Magnetic moments of Ca3Fe2Ge4O14 (P321)

The starting structure is that of Pb3Ga2Ge4O14 (P321), with Ga replaced by Fe, and Pb replaced by Ca.

Method
VASP relaxed the atoms and the lattice in PBE+U, with PBE PAW potentials (O, Ca_pv, Fe_pv, Ge_d), a 520 eV cutoff, Gaussian smearing of 0.05 eV, U = 5.3 eV on Fe d and 3×3×5 k-points along the computed cell's own vectors. r2SCAN was run once at that geometry, with no U, from the same starting spins. The spins are collinear and spin–orbit coupling is left out, so no moment has an orbital part. An atom's moment is the part within a sphere round it, so the atoms' moments needn't add up to the cell's. In a test, such moments on V to Ni lay typically 0.2 to 0.4 μB from measured ordered moments. In a test, a search of spin orders like the one below ended with antiparallel spins for three in four known antiferromagnets, and with parallel ones for seven in eight ferromagnets.

Computing times, on virtual CPUs of a shared server
Method | k-points | Work | Runs | Total CPU time
PBE+U (VASP) | 3×3×5 | 1 cell of 23 atoms, relaxed | 4 | 77 min
r2SCAN (VASP) | 3×3×5 | 1 cell of 23 atoms, fixed geometry | 1 | 42 min
A total includes any relaxation, mostly from another method's geometry, and further runs for band edges, spin states, other properties or references, whose cells and meshes can differ.

The PBE+U formation energy is against the pure elements, each relaxed by the same method but with no U on Fe. It includes the fitted corrections of Wang et al. (2021) that the Materials Project uses: −0.687 eV for each O and −2.256 eV for each Fe. In a test on known compounds, such values lay typically 0.05 eV per atom from measured enthalpies, and over 0.18 in one case of ten. It doesn't show whether the crystal is stable against other compounds.

Results
Property | Method and value
Net spin moment of the 23-atom cell | PBE+U gives 0.00 μB, r2SCAN gives 0.00 μB
Formation energy | PBE+U gives −2.386 eV/atom
Volume | PBE+U gives 12.73 Å³ per atom

In PBE+U the state given has antiparallel spins that cancel, and a gap at the computed k-points. Its spins started with sizes of 5 μB on Fe. The crystal was first relaxed from a start with parallel spins, and one other pattern of signs was then tried at that geometry. That lay 1 meV per atom of Fe below the first state, so it was relaxed in its turn and is the one given. The first had parallel spins, with a net moment of 10.00 μB for this cell. So small a difference leaves the true order open. The relaxation kept the symmetry of the atoms and their starting spins. Any distortions of under 0.02 Å were then averaged out.

Structure
The crystal is trigonal (P321). Its 23-atom cell in POSCAR format:
Ca3Fe2Ge4O14
1.0
8.289 0 0
-4.1445 7.1784 0
0 0 4.9202
O Ca Fe Ge
14 3 2 4
Direct
0.6667 0.3333 0.8371
0.5537 0.6949 0.6962
0.3051 0.8588 0.6962
0.7879 0.9224 0.2384
0.1346 0.2121 0.2384
0.8588 0.3051 0.3038
0.8654 0.0776 0.7616
0.4463 0.1412 0.3038
0.6949 0.5537 0.3038
0.0776 0.8654 0.2384
0.9224 0.7879 0.7616
0.1412 0.4463 0.6962
0.3333 0.6667 0.1629
0.2121 0.1346 0.7616
0.5738 0 0
0 0.5738 0
0.4262 0.4262 0
0.6667 0.3333 0.4723
0.3333 0.6667 0.5277
0.243 0 0.5
0 0 0
0 0.243 0.5
0.757 0.757 0.5

Spin moments in μB, in the same order of atoms:
PBE+U: 0.25 −0.10 −0.10 0.00 0.00 0.10 0.00 0.10 0.10 0.00 0.00 −0.10 −0.25 0.00 0.00 0.00 0.00 4.17 −4.17 0.00 0.00 0.00 0.00
r2SCAN: 0.32 −0.14 −0.14 0.01 0.01 0.14 −0.01 0.14 0.14 0.01 −0.01 −0.14 −0.32 −0.01 0.00 0.00 0.00 3.96 −3.96 0.00 0.00 0.00 0.00